Relaxed structures: Pb3CdSeTe3

In Pb3CdSeTe3, one Pb atom in 12 (next to 2 Se and 4 Te) was replaced by Al or Ga. All runs used one cell of 32 atoms, in which the atoms and the lattice relaxed.

Pb3CdSeTe3 (Amm2), relaxed in r2SCAN (our DFT code):
{"group": "Amm2", "cell": {"a": 4.438, "b": 8.904, "c": 13.06}, "sites": [["Cd", "2a", 0, 0, 0.2179], ["Pb", "2a", 0, 0, 0.7455], ["Pb", "4e", 0.5, 0.2402, 0.0012], ["Se", "2a", 0, 0, 0.0081], ["Te", "2a", 0, 0, 0.511], ["Te", "4e", 0.5, 0.2278, 0.2576]]}

Pb3CdSeTe3 (Amm2), relaxed in PBEsol (our DFT code):
{"group": "Amm2", "cell": {"a": 4.389, "b": 8.776, "c": 12.795}, "sites": [["Cd", "2a", 0, 0, 0.2207], ["Pb", "2a", 0, 0, 0.7463], ["Pb", "4e", 0.5, 0.2397, 0.0036], ["Se", "2a", 0, 0, 0.0059], ["Te", "2a", 0, 0, 0.5058], ["Te", "4e", 0.5, 0.2279, 0.2571]]}

Pb3CdSeTe3 (Amm2), relaxed in GAM (VASP):
{"group": "Amm2", "cell": {"a": 4.577, "b": 9.175, "c": 13.944}, "sites": [["Cd", "2a", 0, 0, 0.2111], ["Pb", "2a", 0, 0, 0.7424], ["Pb", "4e", 0.5, 0.2425, 0.9913], ["Se", "2a", 0, 0, 0.0128], ["Te", "2a", 0, 0, 0.5224], ["Te", "4e", 0.5, 0.2274, 0.2644]]}

Al substituting for Pb (next to 2 Se and 4 Te) in Pb3CdSeTe3 (Amm2), 1 in 12, relaxed in r2SCAN (our DFT code):
32
Lattice="0 -8.9026 0.0347 8.7405 -4.4766 6.5487 -8.7405 4.426 6.5141" pbc="T T T"
Se -0.052 -8.85 0.147
Te -0.025 -4.461 0.197
Cd -0.015 -8.9 2.965
Pb -0.025 -4.457 3.298
Te 2.185 -2.058 3.343
Te -2.233 -6.894 3.354
Te -2.192 -2.04 3.371
Te 2.185 -6.864 3.576
Al 2.185 -6.587 6.258
Pb 6.612 -11.136 6.545
Pb -2.113 -6.634 6.511
Pb 6.483 -6.634 6.511
Pb 2.185 -2.379 6.495
Pb -6.555 -2.334 6.521
Pb -2.241 -2.233 6.51
Pb -6.555 2.383 6.475
Se 0.368 -4.865 6.636
Se 4.003 -4.865 6.636
Te 0.243 -8.712 6.712
Te 4.127 -8.712 6.712
Se -4.318 -4.424 6.661
Te -4.345 -0.035 6.711
Cd 0.048 -4.529 9.436
Cd 4.323 -4.529 9.436
Cd -4.355 -4.474 9.479
Pb 0.03 -8.907 9.801
Pb 4.34 -8.907 9.801
Pb -4.345 -0.031 9.813
Te -2.178 -6.517 9.92
Te -2.138 -2.468 9.868
Te 2.185 -2.452 9.892
Te 2.185 -6.549 10.039

Al substituting for Pb (next to 2 Se and 4 Te) in Pb3CdSeTe3 (Amm2), 1 in 12, relaxed in PBEsol (our DFT code):
32
Lattice="0 -8.7644 0.0333 8.701 -4.407 6.3095 -8.701 4.3573 6.2762" pbc="T T T"
Se -0.038 -8.727 0.149
Cd 0.006 -8.753 2.995
Pb 0.015 -4.405 3.145
Te -2.203 -6.767 3.203
Pb -4.361 -4.385 3.17
Te -2.168 -2.034 3.205
Te 2.175 -2.042 3.201
Te 2.175 -6.737 3.433
Te 0.172 -8.633 6.35
Te 4.178 -8.633 6.35
Pb -2.143 -6.504 6.342
Pb 6.494 -6.504 6.342
Pb -6.526 -2.32 6.323
Pb 2.175 -2.325 6.341
Pb -2.117 -2.231 6.326
Te -4.326 -0.058 6.269
Pb -6.526 2.321 6.322
Pb 6.468 -10.995 6.359
Al 2.175 -6.437 6.365
Se 0.267 -4.672 6.352
Se 4.083 -4.672 6.352
Se -4.313 -4.369 6.425
Cd 0.007 -4.437 9.184
Cd 4.344 -4.437 9.184
Te 2.175 -6.472 9.313
Cd -4.356 -4.396 9.272
Pb -4.365 -0.048 9.421
Pb 0.01 -8.792 9.479
Te -2.182 -6.441 9.514
Te -2.147 -2.41 9.479
Te 2.175 -2.417 9.505
Te -0.024 -4.465 12.578

Al substituting for Pb (next to 2 Se and 4 Te) in Pb3CdSeTe3 (Amm2), 1 in 12, relaxed in GAM (VASP):
32
Lattice="0 -9.1772 0.0939 9.0409 -4.6563 7.0416 -9.0409 4.5209 6.9477" pbc="T T T"
Se -0.052 0.02 0.208
Te -0.025 -4.604 0.418
Cd -0.04 -9.114 3.124
Pb -0.02 -4.56 3.536
Te -2.305 -7.155 3.702
Te 2.26 -2.146 3.681
Te -2.321 -2.176 3.768
Te 2.26 -7.119 4.019
Al 2.26 -6.821 6.715
Pb -2.151 -6.925 6.843
Pb 6.671 -6.925 6.843
Pb 2.26 -2.434 6.804
Pb -6.781 2.358 6.752
Pb -2.426 -2.361 6.894
Pb 6.946 -11.538 6.988
Pb -6.781 -2.46 6.986
Se 0.407 -5.113 7.169
Se 4.114 -5.113 7.169
Se -4.468 -4.636 7.25
Te 0.32 -8.969 7.34
Te 4.2 -8.969 7.34
Te -4.495 -0.083 7.366
Cd 0.07 -4.698 9.988
Cd 4.45 -4.698 9.988
Cd -4.48 -4.593 10.072
Pb 0.07 -9.163 10.433
Pb 4.451 -9.163 10.433
Pb -4.5 -0.039 10.483
Te -2.216 -2.634 10.649
Te 2.26 -2.656 10.694
Te -2.199 -6.832 10.809
Te 2.26 -6.857 10.964

Al substituting for Pb (next to 2 Se and 4 Te) in Pb3CdSeTe3 (Amm2), 1 in 12, relaxed in HSE06 (our DFT code):
32
Lattice="0 -8.8603 0.0447 8.7494 -4.4627 6.5295 -8.7494 4.3976 6.4849" pbc="T T T"
Se -0.049 -8.814 0.152
Te -0.025 -4.444 0.195
Cd -0.011 -8.854 2.929
Pb -0.017 -4.444 3.278
Te 2.187 -2.037 3.349
Te -2.224 -6.872 3.359
Te -2.204 -2.031 3.368
Te 2.187 -6.828 3.582
Al 2.187 -6.559 6.301
Pb -2.133 -6.609 6.517
Pb 6.508 -6.609 6.517
Pb 2.187 -2.356 6.507
Pb -6.562 -2.335 6.495
Pb -2.217 -2.23 6.513
Pb -6.562 2.344 6.488
Pb 6.592 -11.091 6.557
Se 0.352 -4.823 6.602
Se 4.023 -4.823 6.602
Se -4.326 -4.416 6.637
Te 0.235 -8.684 6.703
Te 4.139 -8.684 6.703
Te -4.35 -0.046 6.68
Cd -4.363 -4.457 9.414
Cd 0.043 -4.52 9.359
Cd 4.332 -4.52 9.359
Pb 0.031 -8.875 9.76
Pb 4.343 -8.875 9.76
Te -2.151 -2.475 9.844
Pb -4.358 -0.046 9.763
Te -2.171 -6.494 9.898
Te 2.187 -2.477 9.872
Te 2.187 -6.543 9.97

Ga substituting for Pb (next to 2 Se and 4 Te) in Pb3CdSeTe3 (Amm2), 1 in 12, relaxed in r2SCAN (our DFT code):
32
Lattice="0 -8.8607 0.0427 8.8176 -4.4614 6.5122 -8.8176 4.3993 6.4695" pbc="T T T"
Se -0.008 -0.009 0.119
Te -0.031 -4.476 0.153
Cd 0.006 -8.844 2.905
Pb -0.004 -4.448 3.226
Te -2.218 -6.878 3.364
Te -2.214 -2.04 3.356
Te 2.204 -2.035 3.351
Te 2.204 -6.825 3.526
Ga 2.204 -6.47 6.414
Pb -2.178 -6.587 6.533
Pb 6.587 -6.587 6.533
Pb -6.613 -2.338 6.487
Pb -2.114 -2.252 6.52
Pb 2.204 -2.326 6.532
Pb -6.613 2.318 6.511
Pb 6.523 -11.113 6.563
Se 0.173 -4.637 6.593
Se 4.236 -4.637 6.593
Se -4.4 -4.47 6.631
Te -4.378 -0.076 6.622
Te 0.1 -8.813 6.66
Te 4.309 -8.813 6.66
Cd 0.024 -4.498 9.334
Cd 4.385 -4.498 9.334
Cd -4.415 -4.445 9.375
Pb 0.015 -8.881 9.719
Pb 4.394 -8.881 9.719
Pb -4.405 -0.048 9.696
Te 2.204 -6.548 9.85
Te -2.191 -2.479 9.834
Te -2.194 -6.502 9.868
Te 2.204 -2.488 9.852

Ga substituting for Pb (next to 2 Se and 4 Te) in Pb3CdSeTe3 (Amm2), 1 in 12, relaxed in PBEsol (our DFT code):
32
Lattice="0 -8.725 0.0132 8.7264 -4.3722 6.3371 -8.7264 4.3528 6.324" pbc="T T T"
Te -0.028 -4.397 0.036
Se -0.025 -8.705 0.105
Cd 0.008 -8.703 2.869
Pb 0.006 -4.377 3.133
Te -2.207 -6.741 3.249
Te -2.167 -1.999 3.253
Te 2.182 -2.012 3.251
Te 2.182 -6.721 3.384
Pb 6.432 -10.978 6.388
Te 0.111 -8.635 6.39
Te 4.252 -8.635 6.39
Pb -2.161 -6.463 6.384
Pb 6.524 -6.463 6.384
Ga 2.182 -6.425 6.384
Se 0.143 -4.508 6.393
Se 4.221 -4.508 6.393
Se -4.338 -4.352 6.429
Pb -6.545 -2.286 6.371
Pb -2.068 -2.253 6.375
Pb 2.182 -2.291 6.382
Te -4.335 -0.044 6.36
Pb -6.545 2.278 6.375
Cd -4.372 -4.351 9.193
Cd 0.009 -4.393 9.151
Cd 4.355 -4.393 9.151
Pb 0.009 -8.726 9.473
Pb 4.354 -8.726 9.473
Te 2.182 -6.389 9.486
Pb -4.37 -0.024 9.457
Te -2.196 -6.371 9.59
Te -2.156 -2.388 9.573
Te 2.182 -2.381 9.589

Ga substituting for Pb (next to 2 Se and 4 Te) in Pb3CdSeTe3 (Amm2), 1 in 12, relaxed in HSE06 (our DFT code):
32
Lattice="0 -8.839 0.0475 8.8046 -4.4539 6.5177 -8.8046 4.385 6.4702" pbc="T T T"
Se -0.008 -0.016 0.102
Te -0.037 -4.481 0.174
Cd 0.008 -8.826 2.875
Pb -0.009 -4.437 3.225
Te -2.192 -6.87 3.377
Te -2.229 -2.031 3.367
Te 2.201 -2.004 3.361
Te 2.201 -6.792 3.537
Ga 2.201 -6.431 6.409
Pb -2.184 -6.581 6.538
Pb 6.586 -6.581 6.538
Pb -6.603 -2.339 6.491
Pb 2.201 -2.315 6.54
Pb -2.083 -2.231 6.524
Pb -6.603 2.307 6.512
Pb 6.485 -11.07 6.571
Se 0.169 -4.641 6.599
Se 4.233 -4.641 6.599
Se -4.394 -4.47 6.62
Te -4.366 -0.096 6.644
Te 0.11 -8.786 6.692
Te 4.293 -8.786 6.692
Cd 0.022 -4.492 9.326
Cd 4.38 -4.492 9.326
Cd -4.411 -4.441 9.345
Pb 0.012 -8.865 9.736
Pb 4.39 -8.865 9.736
Pb -4.393 -0.052 9.696
Te -2.21 -2.485 9.847
Te 2.201 -6.559 9.867
Te -2.174 -6.485 9.885
Te 2.201 -2.515 9.864
